Relaxed structures: KCuTe

One point defect at a time was put into KCuTe: Cu vacancy; Te interstitial; He interstitial. The perfect cell has 24 atoms. Its lattice was held, and the atoms relaxed.

KCuTe (P63/mmc), relaxed in r2SCAN+D3(BJ)-ATM (our DFT code):
{"group": "P6_3/mmc", "cell": {"a": 4.422, "c": 9.901}, "sites": [["Cu", "2d", "1/3", "2/3", 0.75], ["K", "2a", 0, 0, 0], ["Te", "2c", "1/3", "2/3", 0.25]]}

KCuTe (P63/mmc), relaxed in PBEsol+D3 (SIESTA):
{"group": "P6_3/mmc", "cell": {"a": 4.423, "c": 9.704}, "sites": [["Cu", "2d", "1/3", "2/3", 0.75], ["K", "2a", 0, 0, 0], ["Te", "2c", "1/3", "2/3", 0.25]]}

A neutral Cu vacancy in KCuTe (P63/mmc), 24-atom cell, spin-polarized, relaxed in r2SCAN (our DFT code):
{"group": "P-6m2", "cell": {"a": 8.879, "c": 10.069}, "sites": [["Cu", "1f", "2/3", "1/3", 0.5], ["Cu", "3j", 0.0065, 0.5032, 0], ["Cu", "3k", 0.1669, 0.3338, 0.5], ["K", "2h", "1/3", "2/3", 0.2429], ["K", "6n", 0.3273, 0.1636, 0.2418], ["Te", "1b", 0, 0, 0.5], ["Te", "1e", "2/3", "1/3", 0], ["Te", "3j", 0.1665, 0.3329, 0], ["Te", "3k", 0.5002, 0.0005, 0.5]]}

A neutral Cu vacancy in KCuTe (P63/mmc), 24-atom cell, spin-polarized, relaxed in PBEsol (our DFT code):
{"group": "P-6m2", "cell": {"a": 8.787, "c": 10.005}, "sites": [["Cu", "1f", "2/3", "1/3", 0.5], ["Cu", "3j", 0.0063, 0.5031, 0], ["Cu", "3k", 0.1669, 0.3338, 0.5], ["K", "2h", "1/3", "2/3", 0.2415], ["K", "6n", 0.3277, 0.1638, 0.2419], ["Te", "1b", 0, 0, 0.5], ["Te", "1e", "2/3", "1/3", 0], ["Te", "3j", 0.1653, 0.3307, 0], ["Te", "3k", 0.5002, 0.0004, 0.5]]}

A neutral Cu vacancy in KCuTe (P63/mmc), 24-atom cell, spin-polarized, relaxed in r2SCAN+D3(BJ)-ATM (our DFT code):
{"group": "P-6m2", "cell": {"a": 8.843, "c": 9.901}, "sites": [["Cu", "1f", "2/3", "1/3", 0.5], ["Cu", "3j", 0.0063, 0.5032, 0], ["Cu", "3k", 0.1669, 0.3339, 0.5], ["K", "2h", "1/3", "2/3", 0.2438], ["K", "6n", 0.3273, 0.1636, 0.2428], ["Te", "1b", 0, 0, 0.5], ["Te", "1e", "2/3", "1/3", 0], ["Te", "3j", 0.166, 0.3321, 0], ["Te", "3k", 0.5003, 0.0005, 0.5]]}

A neutral Te interstitial in KCuTe (P63/mmc), 24-atom cell, relaxed in r2SCAN (our DFT code):
{"group": "P3m1", "cell": {"a": 8.879, "c": 10.069}, "sites": [["Cu", "1a", 0, 0, 0.2401], ["Cu", "1c", "2/3", "1/3", 0.7401], ["Cu", "3d", 0.0061, 0.5031, 0.24], ["Cu", "3d", 0.1536, 0.3072, 0.74], ["K", "1b", "1/3", "2/3", 0.4956], ["K", "1b", "1/3", "2/3", 0.9845], ["K", "3d", 0.3755, 0.1877, 0.0004], ["K", "3d", 0.3757, 0.1878, 0.4797], ["Te", "1a", 0, 0, 0.6016], ["Te", "1a", 0, 0, 0.878], ["Te", "1c", "2/3", "1/3", 0.2399], ["Te", "3d", 0.0005, 0.5003, 0.74], ["Te", "3d", 0.1665, 0.3329, 0.24]]}

A neutral Te interstitial in KCuTe (P63/mmc), 24-atom cell, relaxed in PBEsol (our DFT code):
{"group": "P3m1", "cell": {"a": 8.787, "c": 10.005}, "sites": [["Cu", "1a", 0, 0, 0.2403], ["Cu", "1c", "2/3", "1/3", 0.74], ["Cu", "3d", 0.0055, 0.5027, 0.24], ["Cu", "3d", 0.1522, 0.3045, 0.7399], ["K", "1b", "1/3", "2/3", 0.4961], ["K", "1b", "1/3", "2/3", 0.9839], ["K", "3d", 0.3763, 0.1882, 0.9995], ["K", "3d", 0.3765, 0.1882, 0.4805], ["Te", "1a", 0, 0, 0.6], ["Te", "1a", 0, 0, 0.8797], ["Te", "1c", "2/3", "1/3", 0.24], ["Te", "3d", 0.0013, 0.5007, 0.74], ["Te", "3d", 0.1663, 0.3327, 0.24]]}

A neutral Te interstitial in KCuTe (P63/mmc), 24-atom cell, relaxed in r2SCAN+D3(BJ)-ATM (our DFT code):
{"group": "P3m1", "cell": {"a": 8.843, "c": 9.901}, "sites": [["Cu", "1a", 0, 0, 0.24], ["Cu", "1c", "2/3", "1/3", 0.7399], ["Cu", "3d", 0.006, 0.503, 0.2399], ["Cu", "3d", 0.153, 0.3061, 0.7401], ["K", "1b", "1/3", "2/3", 0.4952], ["K", "1b", "1/3", "2/3", 0.9848], ["K", "3d", 0.3762, 0.1881, 0.4803], ["K", "3d", 0.3765, 0.1882, 0.9997], ["Te", "1a", 0, 0, 0.5994], ["Te", "1a", 0, 0, 0.881], ["Te", "1c", "2/3", "1/3", 0.2401], ["Te", "3d", 0.0012, 0.5006, 0.74], ["Te", "3d", 0.1664, 0.3328, 0.24]]}

A neutral He interstitial in KCuTe (P63/mmc), 24-atom cell, relaxed in r2SCAN (our DFT code):
{"group": "P3m1", "cell": {"a": 8.879, "c": 10.069}, "sites": [["Cu", "1a", 0, 0, 0.2317], ["Cu", "1c", "2/3", "1/3", 0.75], ["Cu", "3d", 0.0004, 0.5002, 0.2495], ["Cu", "3d", 0.166, 0.332, 0.7541], ["He", "1a", 0, 0, 0.476], ["K", "1b", "1/3", "2/3", 0.4995], ["K", "1b", "1/3", "2/3", 0.9999], ["K", "3d", 0.3359, 0.1679, 0.5021], ["K", "3d", 0.3397, 0.1698, 0.0024], ["Te", "1a", 0, 0, 0.7738], ["Te", "1c", "2/3", "1/3", 0.2544], ["Te", "3d", 0.0003, 0.5002, 0.7492], ["Te", "3d", 0.1668, 0.3336, 0.2476]]}

A neutral He interstitial in KCuTe (P63/mmc), 24-atom cell, relaxed in PBEsol (our DFT code):
{"group": "P3m1", "cell": {"a": 8.787, "c": 10.005}, "sites": [["Cu", "1a", 0, 0, 0.2316], ["Cu", "1c", "2/3", "1/3", 0.7498], ["Cu", "3d", 0.0004, 0.5002, 0.2493], ["Cu", "3d", 0.166, 0.332, 0.7539], ["He", "1a", 0, 0, 0.4788], ["K", "1b", "1/3", "2/3", 0.4995], ["K", "1b", "1/3", "2/3", 0.9999], ["K", "3d", 0.3371, 0.1685, 0.5019], ["K", "3d", 0.3399, 0.1699, 0.0023], ["Te", "1a", 0, 0, 0.7748], ["Te", "1c", "2/3", "1/3", 0.2542], ["Te", "3d", 0.0004, 0.5002, 0.7489], ["Te", "3d", 0.1667, 0.3335, 0.2475]]}

A neutral He interstitial in KCuTe (P63/mmc), 24-atom cell, relaxed in r2SCAN+D3(BJ)-ATM (our DFT code):
{"group": "P3m1", "cell": {"a": 8.843, "c": 9.901}, "sites": [["Cu", "1a", 0, 0, 0.2298], ["Cu", "1c", "2/3", "1/3", 0.7494], ["Cu", "3d", 0.0004, 0.5002, 0.2497], ["Cu", "3d", 0.166, 0.3319, 0.7543], ["He", "1a", 0, 0, 0.4756], ["K", "1b", "1/3", "2/3", 0.4993], ["K", "1b", "1/3", "2/3", 0.9997], ["K", "3d", 0.3345, 0.1672, 0.5022], ["K", "3d", 0.3412, 0.1706, 0.0026], ["Te", "1a", 0, 0, 0.7755], ["Te", "1c", "2/3", "1/3", 0.2556], ["Te", "3d", 0.0004, 0.5002, 0.749], ["Te", "3d", 0.1668, 0.3336, 0.2472]]}
